Relaxed structures from a DFT study of 3C-SiC (F-43m) with Bi on 6.25% of the Si sites (3.0×10²¹ cm⁻³); periodic array of neutral dopants, at the undoped r2SCAN lattice

They can include metastable forms, forms that only their symmetry keeps from distorting, and reference structures, such as a clean host or a free molecule. Many lattices were held, and may come from another functional.

A doped cell (BiSi15C16), relaxed in r2SCAN on the undoped crystal's lattice:
{"group": "I-43m", "cell": {"a": 8.713}, "sites": [["Bi", "2a", 0, 0, 0], ["C", "8c", 0.1416, 0.1416, 0.1416], ["C", "24g", 0.1225, 0.1225, 0.6259], ["Si", "6b", 0, 0, 0.5], ["Si", "24g", 0.0003, 0.255, 0.255]]}
